Relaxed structures: RbO

In RbO, a fraction x of the Rb atoms was replaced by Li. Every composition used one cell of 12 atoms with 6 of these sites, and the atoms and the lattice relaxed.

RbO (Immm), relaxed in r2SCAN (VASP):
{"group": "Immm", "cell": {"a": 4.185, "b": 5.995, "c": 7.072}, "sites": [["O", "4g", 0, 0.3734, 0], ["Rb", "4i", 0, 0, 0.2561]]}

RbO (Immm), relaxed in vdW-DF2 (VASP):
{"group": "Immm", "cell": {"a": 4.277, "b": 6.129, "c": 7.246}, "sites": [["O", "4g", 0, 0.3701, 0], ["Rb", "4i", 0, 0, 0.255]]}

RbO (Immm), relaxed in HSE06 (VASP):
{"group": "Immm", "cell": {"a": 4.23, "b": 6.003, "c": 7.127}, "sites": [["O", "4g", 0, 0.3756, 0], ["Rb", "4i", 0, 0, 0.2593]]}

Rb5LiO6 (Imm2), relaxed in PBEsol (VASP):
{"group": "Imm2", "cell": {"a": 6.102, "b": 11.384, "c": 7.107}, "sites": [["Li", "2a", 0, 0, 0.414], ["O", "4c", 0.1221, 0.5, 0.4678], ["O", "8e", 0.1241, 0.1494, 0.4863], ["Rb", "2a", 0, 0, 0.8027], ["Rb", "4d", 0, 0.3237, 0.2277], ["Rb", "4d", 0, 0.3383, 0.7236]]}

Rb5LiO6 (Imm2), relaxed in vdW-DF2 (VASP):
{"group": "Imm2", "cell": {"a": 6.314, "b": 11.598, "c": 7.318}, "sites": [["Li", "2a", 0, 0, 0.4191], ["O", "4c", 0.1245, 0.5, 0.4677], ["O", "8e", 0.1269, 0.1477, 0.4842], ["Rb", "2a", 0, 0, 0.8087], ["Rb", "4d", 0, 0.3228, 0.2237], ["Rb", "4d", 0, 0.3385, 0.7264]]}

Rb5LiO6 (Imm2), relaxed in HSE06 (VASP):
{"group": "Imm2", "cell": {"a": 6.187, "b": 11.5, "c": 7.236}, "sites": [["Li", "2a", 0, 0, 0.4231], ["O", "4c", 0.1196, 0.5, 0.465], ["O", "8e", 0.1214, 0.1483, 0.4863], ["Rb", "2a", 0, 0, 0.8049], ["Rb", "4d", 0, 0.3231, 0.2285], ["Rb", "4d", 0, 0.3395, 0.7199]]}

RbLi2O3 (Imm2), unstable to distortion according to a learned potential, relaxed in PBEsol (VASP):
{"group": "Imm2", "cell": {"a": 4.391, "b": 13.139, "c": 5.846}, "sites": [["Li", "2a", 0, 0, 0.3324], ["Li", "2a", 0, 0, 0.7403], ["Li", "4d", 0, 0.4118, 0.2302], ["O", "4c", 0.1724, 0.5, 0.4784], ["O", "8e", 0.1694, 0.1163, 0.5378], ["Rb", "4d", 0, 0.3142, 0.6796]]}

RbLi2O3 (Imm2), unstable to distortion according to a learned potential, relaxed in vdW-DF2 (VASP):
{"group": "Imm2", "cell": {"a": 4.468, "b": 13.563, "c": 5.925}, "sites": [["Li", "2a", 0, 0, 0.3311], ["Li", "2a", 0, 0, 0.7397], ["Li", "4d", 0, 0.4134, 0.2322], ["O", "4c", 0.1784, 0.5, 0.4785], ["O", "8e", 0.1748, 0.1147, 0.5386], ["Rb", "4d", 0, 0.3127, 0.6766]]}

RbLi5O6 (Imm2), unstable to distortion according to a learned potential, relaxed in PBEsol (VASP):
{"group": "Imm2", "cell": {"a": 4.299, "b": 10.511, "c": 6.009}, "sites": [["Li", "2b", 0, 0.5, 0.6749], ["Li", "4d", 0, 0.161, 0.2998], ["Li", "4d", 0, 0.2378, 0.8106], ["O", "4c", 0.1729, 0, 0.3758], ["O", "8e", 0.1757, 0.2965, 0.5292], ["Rb", "2b", 0, 0.5, 0.236]]}

RbLi5O6 (Imm2), unstable to distortion according to a learned potential, relaxed in vdW-DF2 (VASP):
{"group": "Imm2", "cell": {"a": 4.398, "b": 10.81, "c": 6.11}, "sites": [["Li", "2b", 0, 0.5, 0.6777], ["Li", "4d", 0, 0.1596, 0.3057], ["Li", "4d", 0, 0.2373, 0.8077], ["O", "4c", 0.1765, 0, 0.37], ["O", "8e", 0.1811, 0.2927, 0.5294], ["Rb", "2b", 0, 0.5, 0.2379]]}

RbLi5O6 (Imm2), unstable to distortion according to a learned potential, relaxed in HSE06 (VASP):
{"group": "Imm2", "cell": {"a": 4.32, "b": 10.639, "c": 5.984}, "sites": [["Li", "2b", 0, 0.5, 0.6794], ["Li", "4d", 0, 0.1606, 0.3006], ["Li", "4d", 0, 0.2382, 0.8122], ["O", "4c", 0.1698, 0, 0.3703], ["O", "8e", 0.1729, 0.2937, 0.5294], ["Rb", "2b", 0, 0.5, 0.2367]]}

LiO (Immm), relaxed in r2SCAN (VASP):
{"group": "Immm", "cell": {"a": 3.049, "b": 4.146, "c": 5.322}, "sites": [["Li", "4i", 0, 0, 0.2824], ["O", "4g", 0, 0.3172, 0]]}

LiO (Immm), relaxed in PBEsol (VASP):
{"group": "Immm", "cell": {"a": 3.061, "b": 4.142, "c": 5.349}, "sites": [["Li", "4i", 0, 0, 0.2816], ["O", "4g", 0, 0.3181, 0]]}

LiO (Immm), relaxed in vdW-DF2 (VASP):
{"group": "Immm", "cell": {"a": 3.12, "b": 4.237, "c": 5.427}, "sites": [["Li", "4i", 0, 0, 0.282], ["O", "4g", 0, 0.3138, 0]]}

LiO (Immm), relaxed in HSE06 (VASP):
{"group": "Immm", "cell": {"a": 3.066, "b": 4.163, "c": 5.31}, "sites": [["Li", "4i", 0, 0, 0.2803], ["O", "4g", 0, 0.3213, 0]]}
